Relaxed structures: LaRu4Cu3O12

In LaRu4Cu3O12, one O atom in 24 was replaced by P or S. All runs used one cell of 40 atoms, in which the atoms and the lattice relaxed.

LaRu4Cu3O12 (Im-3), relaxed in r2SCAN+rVV10:
{"group": "Im-3", "cell": {"a": 7.43}, "sites": [["Cu", "6b", 0, 0, 0.5], ["La", "2a", 0, 0, 0], ["O", "24g", 0, 0.3091, 0.1724], ["Ru", "8c", 0.25, 0.25, 0.25]]}

P substituting for O in LaRu4Cu3O12 (Im-3), 1 in 24, relaxed in r2SCAN:
40
Lattice="7.5013 0.0657 0 0.0663 7.4177 0 0 0 7.6282" pbc="T T T"
O 2.288 1.249 0
P 4.986 1.355 0
Cu 0.036 3.689 0
Cu 3.794 3.774 0
O 2.271 5.976 0
O 5.299 6.335 0
Cu 3.619 7.275 0
La 0.198 7.382 0
O 0.047 2.272 1.31
O 7.542 5.189 1.315
O 2.496 3.689 1.487
O 5.088 3.836 1.492
Ru 1.894 1.868 1.941
Ru 5.658 1.898 1.924
Ru 1.898 5.528 1.941
Ru 5.698 5.649 1.932
O 1.372 7.419 2.365
O 6.293 7.469 2.409
O 3.796 6.051 2.49
O 3.763 1.49 2.571
Cu 0.027 0.012 3.814
Cu 3.738 0.035 3.814
O 1.482 2.464 3.814
O 6.176 2.544 3.814
Cu 0.06 3.738 3.814
La 3.826 3.758 3.814
O 1.477 5.008 3.814
O 6.115 5.056 3.814
O 3.763 1.49 5.057
O 3.796 6.051 5.138
O 6.293 7.469 5.219
O 1.372 7.419 5.263
Ru 1.894 1.868 5.687
Ru 5.658 1.898 5.704
Ru 1.898 5.528 5.687
Ru 5.698 5.649 5.696
O 2.496 3.689 6.141
O 5.088 3.836 6.137
O 0.047 2.272 6.318
O 7.542 5.189 6.313

P substituting for O in LaRu4Cu3O12 (Im-3), 1 in 24, relaxed in PBEsol:
40
Lattice="7.4513 0.0727 0 0.073 7.3969 0 0 0 7.5927" pbc="T T T"
O 2.277 1.259 0
P 4.924 1.397 0
Cu 3.781 3.74 0
Cu 7.487 3.749 0
O 2.25 5.957 0
O 5.283 6.309 0
Cu 3.607 7.248 0
La 0.181 7.37 0
O 0.047 2.253 1.309
O 7.497 5.19 1.312
O 2.483 3.677 1.491
O 5.065 3.83 1.503
Ru 1.885 1.86 1.932
Ru 5.626 1.903 1.93
Ru 1.893 5.515 1.928
Ru 5.665 5.639 1.924
O 1.374 7.396 2.339
O 6.256 7.456 2.383
O 3.774 6.029 2.469
O 3.741 1.498 2.557
Cu 0.028 0.008 3.796
O 1.488 2.453 3.796
O 6.131 2.549 3.796
Cu 0.07 3.735 3.796
La 3.798 3.753 3.796
O 1.49 5.003 3.796
O 6.064 5.055 3.796
Cu 3.784 7.431 3.796
O 3.741 1.498 5.035
O 3.774 6.029 5.123
O 6.256 7.456 5.209
O 1.374 7.396 5.253
Ru 1.885 1.86 5.661
Ru 5.626 1.903 5.663
Ru 1.893 5.515 5.665
Ru 5.665 5.639 5.669
O 2.483 3.677 6.101
O 5.065 3.83 6.089
O 0.047 2.253 6.284
O 7.497 5.19 6.281

P substituting for O in LaRu4Cu3O12 (Im-3), 1 in 24, relaxed in r2SCAN+rVV10:
40
Lattice="7.4793 0.0696 0 0.0701 7.4022 0 0 0 7.603" pbc="T T T"
O 2.283 1.246 0
P 4.963 1.361 0
Cu 0.038 3.681 0
Cu 3.784 3.767 0
O 2.271 5.959 0
O 5.287 6.318 0
Cu 3.614 7.258 0
La 0.194 7.367 0
O 0.047 2.271 1.307
O 7.524 5.178 1.31
O 2.492 3.682 1.479
O 5.074 3.831 1.486
Ru 1.89 1.864 1.933
Ru 5.643 1.9 1.92
Ru 1.896 5.518 1.933
Ru 5.684 5.64 1.925
O 1.372 7.404 2.359
O 6.281 7.458 2.402
O 3.787 6.044 2.48
O 3.754 1.487 2.563
Cu 0.028 0.012 3.802
Cu 3.727 0.037 3.802
O 1.48 2.461 3.802
O 6.163 2.543 3.802
Cu 0.063 3.732 3.802
La 3.814 3.753 3.802
O 1.473 5.002 3.802
O 6.102 5.051 3.802
O 3.754 1.487 5.04
O 3.787 6.044 5.123
O 1.372 7.404 5.244
O 6.281 7.458 5.201
Ru 1.89 1.864 5.67
Ru 5.643 1.9 5.683
Ru 1.896 5.518 5.67
Ru 5.684 5.64 5.678
O 2.492 3.682 6.124
O 5.074 3.831 6.117
O 0.047 2.271 6.296
O 7.524 5.178 6.293

P substituting for O in LaRu4Cu3O12 (Im-3), 1 in 24, relaxed in HSE06 (doubtful: this method may have relaxed the cell to another structure than the given one):
40
Lattice="7.5614 0.0574 0 0.0602 7.2371 0 0 0 7.6953" pbc="T T T"
P 5.158 1.025 0
O 2.309 1.282 0
Cu 3.809 3.693 0
Cu 7.567 3.667 0
O 2.254 5.791 0
O 5.373 6.458 0
Cu 3.535 7.11 0
La 0.328 7.219 0
O 0.048 2.203 1.299
O 7.579 5.092 1.31
O 2.489 3.601 1.5
O 5.116 3.727 1.451
Ru 5.708 1.815 1.92
Ru 1.913 1.846 1.96
Ru 1.893 5.374 1.969
Ru 5.745 5.535 1.964
O 1.308 0.016 2.41
O 3.823 5.887 2.548
O 6.329 7.268 2.489
O 3.8 1.454 2.599
Cu 0.036 0.024 3.848
Cu 3.757 0.037 3.848
O 1.463 2.408 3.848
O 6.243 2.438 3.848
Cu 0.046 3.625 3.848
La 3.884 3.66 3.848
O 1.44 4.879 3.848
O 6.167 4.88 3.848
O 3.8 1.454 5.096
O 3.823 5.887 5.147
O 6.329 7.268 5.207
O 1.308 0.016 5.286
Ru 1.913 1.846 5.735
Ru 1.893 5.374 5.726
Ru 5.745 5.535 5.731
Ru 5.708 1.815 5.775
O 2.489 3.601 6.196
O 5.116 3.727 6.245
O 0.048 2.203 6.397
O 7.579 5.092 6.386

S substituting for O in LaRu4Cu3O12 (Im-3), 1 in 24, relaxed in r2SCAN:
40
Lattice="7.4954 0.0691 0 0.0694 7.4399 0 0 0 7.599" pbc="T T T"
O 2.187 1.182 0
S 4.888 1.525 0
Cu 0.044 3.708 0
Cu 3.782 3.77 0
O 2.304 6.025 0
O 5.259 6.226 0
Cu 3.664 7.311 0
La 0.109 7.402 0
O 0.048 2.286 1.31
O 0.049 5.14 1.308
O 2.48 3.698 1.473
O 5.081 3.846 1.532
Ru 1.897 1.858 1.912
Ru 1.915 5.556 1.917
Ru 5.693 5.654 1.926
Ru 5.7 1.929 1.969
O 6.241 0.064 2.376
O 1.384 7.437 2.354
O 3.774 1.479 2.545
O 3.799 6.066 2.49
Cu 3.737 0.039 3.799
O 1.501 2.473 3.799
O 6.169 2.568 3.799
Cu 0.089 3.758 3.799
La 3.792 3.762 3.799
O 1.493 5.041 3.799
O 6.14 5.101 3.799
Cu 0.106 7.427 3.799
O 3.774 1.479 5.054
O 3.799 6.066 5.109
O 6.241 0.064 5.223
O 1.384 7.437 5.245
Ru 5.7 1.929 5.629
Ru 1.897 1.858 5.687
Ru 1.915 5.556 5.682
Ru 5.693 5.654 5.673
O 2.48 3.698 6.126
O 5.081 3.846 6.067
O 0.048 2.286 6.289
O 0.049 5.14 6.291

S substituting for O in LaRu4Cu3O12 (Im-3), 1 in 24, relaxed in PBEsol:
40
Lattice="7.4523 0.0708 0 0.0709 7.4111 0 0 0 7.5633" pbc="T T T"
O 2.162 1.185 0
S 4.833 1.547 0
Cu 0.043 3.691 0
Cu 3.763 3.74 0
O 2.28 5.997 0
O 5.254 6.211 0
Cu 3.647 7.281 0
La 0.098 7.376 0
O 0.047 2.264 1.308
O 0.051 5.128 1.307
O 2.462 3.682 1.475
O 5.057 3.83 1.535
Ru 1.889 1.848 1.902
Ru 1.907 5.534 1.907
Ru 5.663 5.636 1.917
Ru 5.671 1.923 1.961
O 1.383 7.406 2.33
O 6.202 0.066 2.353
O 3.756 1.485 2.526
O 3.779 6.033 2.47
Cu 3.718 0.038 3.782
O 1.507 2.457 3.782
O 6.118 2.567 3.782
Cu 0.093 3.745 3.782
La 3.774 3.747 3.782
O 1.503 5.026 3.782
O 6.093 5.087 3.782
Cu 0.109 7.398 3.782
O 3.756 1.485 5.037
O 3.779 6.033 5.093
O 6.202 0.066 5.21
O 1.383 7.406 5.233
Ru 5.671 1.923 5.602
Ru 5.663 5.636 5.646
Ru 1.889 1.848 5.661
Ru 1.907 5.534 5.656
O 5.057 3.83 6.028
O 2.462 3.682 6.088
O 0.047 2.264 6.255
O 0.051 5.128 6.257

S substituting for O in LaRu4Cu3O12 (Im-3), 1 in 24, relaxed in r2SCAN+rVV10:
40
Lattice="7.4749 0.0729 0 0.0731 7.421 0 0 0 7.575" pbc="T T T"
O 2.18 1.177 0
S 4.869 1.524 0
Cu 0.045 3.698 0
Cu 3.774 3.764 0
O 2.303 6.006 0
O 5.247 6.213 0
Cu 3.657 7.292 0
La 0.107 7.382 0
O 0.048 2.283 1.306
O 0.052 5.123 1.304
O 2.477 3.689 1.465
O 5.068 3.839 1.524
Ru 1.894 1.854 1.905
Ru 1.913 5.542 1.91
Ru 5.681 5.644 1.92
Ru 5.685 1.928 1.964
O 1.384 7.419 2.347
O 6.224 0.067 2.371
O 3.765 1.476 2.537
O 3.791 6.055 2.481
Cu 3.727 0.041 3.788
O 1.499 2.468 3.788
O 6.158 2.567 3.788
Cu 0.092 3.75 3.788
La 3.784 3.755 3.788
O 1.49 5.031 3.788
O 6.127 5.092 3.788
Cu 0.111 7.409 3.788
O 3.765 1.476 5.038
O 3.791 6.055 5.094
O 6.224 0.067 5.204
O 1.384 7.419 5.228
Ru 5.685 1.928 5.611
Ru 1.894 1.854 5.67
Ru 1.913 5.542 5.665
Ru 5.681 5.644 5.655
O 2.477 3.689 6.11
O 5.068 3.839 6.051
O 0.048 2.283 6.269
O 0.052 5.123 6.271
